Relaxed structures: Pb2CdBeSe4

In Pb2CdBeSe4, every Se atom was replaced by S or Te. Each began in the structure of Pb2CdBeSe4, and the atoms and the lattice relaxed within its symmetry.

Pb2CdBeSe4 (P3m1), unstable to distortion according to a learned potential, relaxed in r2SCAN+rVV10 (VASP):
{"group": "P3m1", "cell": {"a": 4.087, "c": 16.105}, "sites": [["Be", "1a", 0, 0, 0.7718], ["Cd", "1c", "2/3", "1/3", 0.9758], ["Pb", "1a", 0, 0, 0.241], ["Pb", "1c", "2/3", "1/3", 0.5352], ["Se", "1a", 0, 0, 0.436], ["Se", "1a", 0, 0, 0.9132], ["Se", "1c", "2/3", "1/3", 0.143], ["Se", "1c", "2/3", "1/3", 0.7358]]}

Pb2CdBeS4 (P3m1), unstable to distortion according to a learned potential, relaxed in PBEsol (our DFT code):
{"group": "P3m1", "cell": {"a": 3.909, "c": 15.297}, "sites": [["Be", "1a", 0, 0, 0.7735], ["Cd", "1c", "2/3", "1/3", 0.9733], ["Pb", "1a", 0, 0, 0.2394], ["Pb", "1c", "2/3", "1/3", 0.5363], ["S", "1a", 0, 0, 0.4369], ["S", "1a", 0, 0, 0.9124], ["S", "1c", "2/3", "1/3", 0.1407], ["S", "1c", "2/3", "1/3", 0.7393]]}

Pb2CdBeS4 (P3m1), unstable to distortion according to a learned potential, relaxed in r2SCAN (our DFT code):
{"group": "P3m1", "cell": {"a": 3.949, "c": 15.502}, "sites": [["Be", "1a", 0, 0, 0.7752], ["Cd", "1c", "2/3", "1/3", 0.9717], ["Pb", "1a", 0, 0, 0.237], ["Pb", "1c", "2/3", "1/3", 0.5352], ["S", "1a", 0, 0, 0.4378], ["S", "1a", 0, 0, 0.9135], ["S", "1c", "2/3", "1/3", 0.1403], ["S", "1c", "2/3", "1/3", 0.741]]}

Pb2CdBeS4 (P3m1), unstable to distortion according to a learned potential, relaxed in r2SCAN+rVV10 (VASP):
{"group": "P3m1", "cell": {"a": 3.916, "c": 15.438}, "sites": [["Be", "1a", 0, 0, 0.7735], ["Cd", "1c", "2/3", "1/3", 0.9736], ["Pb", "1a", 0, 0, 0.2396], ["Pb", "1c", "2/3", "1/3", 0.5364], ["S", "1a", 0, 0, 0.4369], ["S", "1a", 0, 0, 0.912], ["S", "1c", "2/3", "1/3", 0.1409], ["S", "1c", "2/3", "1/3", 0.7389]]}

Pb2CdBeTe4 (P3m1), unstable to distortion according to a learned potential, relaxed in PBEsol (our DFT code):
{"group": "P3m1", "cell": {"a": 4.356, "c": 17.113}, "sites": [["Be", "1a", 0, 0, 0.7703], ["Cd", "1c", "2/3", "1/3", 0.9782], ["Pb", "1a", 0, 0, 0.2415], ["Pb", "1c", "2/3", "1/3", 0.5338], ["Te", "1a", 0, 0, 0.4355], ["Te", "1a", 0, 0, 0.9155], ["Te", "1c", "2/3", "1/3", 0.1443], ["Te", "1c", "2/3", "1/3", 0.7326]]}

Pb2CdBeTe4 (P3m1), unstable to distortion according to a learned potential, relaxed in r2SCAN (our DFT code):
{"group": "P3m1", "cell": {"a": 4.406, "c": 17.39}, "sites": [["Be", "1a", 0, 0, 0.7716], ["Cd", "1c", "2/3", "1/3", 0.9773], ["Pb", "1a", 0, 0, 0.2394], ["Pb", "1c", "2/3", "1/3", 0.5327], ["Te", "1a", 0, 0, 0.4362], ["Te", "1a", 0, 0, 0.9168], ["Te", "1c", "2/3", "1/3", 0.144], ["Te", "1c", "2/3", "1/3", 0.7338]]}

Pb2CdBeTe4 (P3m1), unstable to distortion according to a learned potential, relaxed in r2SCAN+rVV10 (VASP):
{"group": "P3m1", "cell": {"a": 4.374, "c": 17.282}, "sites": [["Be", "1a", 0, 0, 0.7704], ["Cd", "1c", "2/3", "1/3", 0.9782], ["Pb", "1a", 0, 0, 0.2415], ["Pb", "1c", "2/3", "1/3", 0.5338], ["Te", "1a", 0, 0, 0.4355], ["Te", "1a", 0, 0, 0.9157], ["Te", "1c", "2/3", "1/3", 0.1442], ["Te", "1c", "2/3", "1/3", 0.7323]]}

Pb2CdBeS4 (P3m1), held on the lattice of Pb2CdBeSe4, relaxed in HSE06 (our DFT code):
{"group": "P3m1", "cell": {"a": 4.133, "c": 16.159}, "sites": [["Be", "1a", 0, 0, 0.787], ["Cd", "1c", "2/3", "1/3", 0.9563], ["Pb", "1a", 0, 0, 0.221], ["Pb", "1c", "2/3", "1/3", 0.5301], ["S", "1a", 0, 0, 0.444], ["S", "1a", 0, 0, 0.9206], ["S", "1c", "2/3", "1/3", 0.1358], ["S", "1c", "2/3", "1/3", 0.7569]]}

Pb2CdBeS4 (P3m1), held on the lattice of Pb2CdBeSe4, relaxed in PBEsol (our DFT code):
{"group": "P3m1", "cell": {"a": 4.08, "c": 15.96}, "sites": [["Be", "1a", 0, 0, 0.7826], ["Cd", "1c", "2/3", "1/3", 0.9637], ["Pb", "1a", 0, 0, 0.2262], ["Pb", "1c", "2/3", "1/3", 0.5312], ["S", "1a", 0, 0, 0.4412], ["S", "1a", 0, 0, 0.9187], ["S", "1c", "2/3", "1/3", 0.1369], ["S", "1c", "2/3", "1/3", 0.7512]]}

Pb2CdBeS4 (P3m1), held on the lattice of Pb2CdBeSe4, relaxed in r2SCAN (our DFT code):
{"group": "P3m1", "cell": {"a": 4.119, "c": 16.185}, "sites": [["Be", "1a", 0, 0, 0.7855], ["Cd", "1c", "2/3", "1/3", 0.96], ["Pb", "1a", 0, 0, 0.2224], ["Pb", "1c", "2/3", "1/3", 0.5306], ["S", "1a", 0, 0, 0.4427], ["S", "1a", 0, 0, 0.9201], ["S", "1c", "2/3", "1/3", 0.1354], ["S", "1c", "2/3", "1/3", 0.7549]]}

Pb2CdBeS4 (P3m1), held on the lattice of Pb2CdBeSe4, relaxed in r2SCAN+rVV10 (VASP):
{"group": "P3m1", "cell": {"a": 4.087, "c": 16.101}, "sites": [["Be", "1a", 0, 0, 0.7821], ["Cd", "1c", "2/3", "1/3", 0.9646], ["Pb", "1a", 0, 0, 0.227], ["Pb", "1c", "2/3", "1/3", 0.5314], ["S", "1a", 0, 0, 0.4409], ["S", "1a", 0, 0, 0.9181], ["S", "1c", "2/3", "1/3", 0.1374], ["S", "1c", "2/3", "1/3", 0.7502]]}
